Crystal record: BaAu2SiTe4 (I222)

This crystal was modelled from BaAu2GeTe4 (I222) by replacing Ge by Pb, then replacing Pb by Si.

Our DFT code relaxed the cell in r2SCAN, with our DFT code's soft PAW datasets, plane waves to 500 eV, Gaussian smearing of 0.02 eV. A copy was also relaxed with the hybrid HSE06 (VASP) and PBEsol (our DFT code).

Computing times, on virtual CPUs of a shared AMD EPYC server
Method | k-points | One run
r2SCAN (our DFT code) | 5×5×5 | 1.9 min on 1 CPU
r2SCAN (GPAW) | 5×5×5 | not given
PBEsol (our DFT code) | 5×5×5 | 68 s on 1 CPU
SCAN (GPAW) | 5×5×5 | not given
LC-ωPBE (our DFT code) | 2×2×2 | 76 s on 1 CPU
HSE06 (VASP) | 2×2×2 | not given
One run is the wall time to compute the 8-atom cell from scratch, at fixed geometry with those k-points, plus any analysis of its bands, orbitals and charges, which differs between methods. Semilocal runs correct the energies, forces and stresses of LC-ωPBE (our DFT code) and HSE06 (VASP) for a coarse k-mesh, and a single run's time leaves them out.

Spin-orbit coupling is left out of the properties listed below, though the crystal holds Te. The HSE06 k-mesh is coarse, which can put its gap about 0.1 eV off.

The crystal is orthorhombic (I222). Its primitive cell in extended XYZ format, in Å:
8
Lattice="-3.5907 4.2334 4.4309 3.5907 -4.2334 4.4309 3.5907 4.2334 -4.4309" pbc="T T T"
Si 0 0 4.431
Te 1.443 1.495 5.892
Te 2.148 2.739 1.461
Te 1.443 -1.495 2.97
Te 2.148 5.728 -1.461
Ba 0 0 0
Au 0 4.233 1.479
Au 3.591 0 2.952

Ba has 8 Te at 3.62 to 3.77 Å; Si has 4 Te at 2.54 Å.

Property | Method and value
Band gap (eV) | r2SCAN gives 0.53, HSE06 gives 1.02, PBEsol gives 0.00
Formation energy (eV/atom) | r2SCAN gives −0.618, HSE06 gives −0.633, PBEsol gives −0.475
Volume per atom (Å³) | r2SCAN gives 33.68, HSE06 gives 33.70, PBEsol gives 31.15
Harmonic-mean electron mass (m_e) | r2SCAN gives 0.369, HSE06 gives 0.360
Harmonic-mean hole mass (m_e) | r2SCAN gives 0.43, HSE06 gives 0.41

In r2SCAN the gap is direct; the valence edge is mainly Te p, Au s and Au d; the conduction edge is mainly Te p and Si s. LC-ωPBE typically makes a semiconductor's gap 4.5 eV too wide. The hybrid LC-ωPBE in our DFT code disagrees on the band gap, giving 5.24 eV.

At 0 K, r2SCAN finds no imaginary vibration at the zone centre, though PBEsol finds a vibration that is very soft or unstable.